Relaxed structures: Pb3CdTe4

In Pb3CdTe4, a fraction x of the Pb atoms was replaced by Sn. Every composition used one cell of 8 atoms with 3 of these sites, and the atoms and the lattice relaxed.

Pb3CdTe4 (Cmmm), relaxed in LDA (VASP):
{"group": "Cmmm", "cell": {"a": 8.883, "b": 12.567, "c": 4.451}, "sites": [["Cd", "2d", 0, 0, 0.5], ["Pb", "2c", 0, 0.5, 0.5], ["Pb", "4e", 0.25, 0.25, 0], ["Te", "4g", 0.2343, 0, 0], ["Te", "4j", 0, 0.2419, 0.5]]}

Pb3CdTe4 (Cmmm), relaxed in r2SCAN (VASP):
{"group": "Cmmm", "cell": {"a": 9.084, "b": 12.843, "c": 4.547}, "sites": [["Cd", "2d", 0, 0, 0.5], ["Pb", "2c", 0, 0.5, 0.5], ["Pb", "4e", 0.25, 0.25, 0], ["Te", "4g", 0.2356, 0, 0], ["Te", "4j", 0, 0.2424, 0.5]]}

SnPb2CdTe4 (P2/m), relaxed in PBEsol (GPAW):
{"group": "P2/m", "cell": {"a": 7.65, "b": 4.441, "c": 7.722, "beta": 109.48}, "sites": [["Cd", "1b", 0, 0.5, 0], ["Pb", "1c", 0, 0, 0.5], ["Pb", "1h", 0.5, 0.5, 0.5], ["Sn", "1d", 0.5, 0, 0], ["Te", "2m", 0.2376, 0, 0.2321], ["Te", "2n", 0.2482, 0.5, 0.763]]}

SnPb2CdTe4 (P2/m), relaxed in LDA (VASP):
{"group": "P2/m", "cell": {"a": 7.613, "b": 4.416, "c": 7.68, "beta": 109.48}, "sites": [["Cd", "1b", 0, 0.5, 0], ["Pb", "1c", 0, 0, 0.5], ["Pb", "1h", 0.5, 0.5, 0.5], ["Sn", "1d", 0.5, 0, 0], ["Te", "2m", 0.2373, 0, 0.2317], ["Te", "2n", 0.2483, 0.5, 0.7633]]}

Sn3CdTe4 (Cmmm), relaxed in PBEsol (GPAW):
{"group": "Cmmm", "cell": {"a": 8.739, "b": 12.397, "c": 4.4}, "sites": [["Cd", "2d", 0, 0, 0.5], ["Sn", "2c", 0, 0.5, 0.5], ["Sn", "4e", 0.25, 0.25, 0], ["Te", "4g", 0.2412, 0, 0], ["Te", "4j", 0, 0.2454, 0.5]]}

Sn3CdTe4 (Cmmm), relaxed in r2SCAN (VASP):
{"group": "Cmmm", "cell": {"a": 8.875, "b": 12.593, "c": 4.468}, "sites": [["Cd", "2d", 0, 0, 0.5], ["Sn", "2c", 0, 0.5, 0.5], ["Sn", "4e", 0.25, 0.25, 0], ["Te", "4g", 0.2419, 0, 0], ["Te", "4j", 0, 0.2458, 0.5]]}
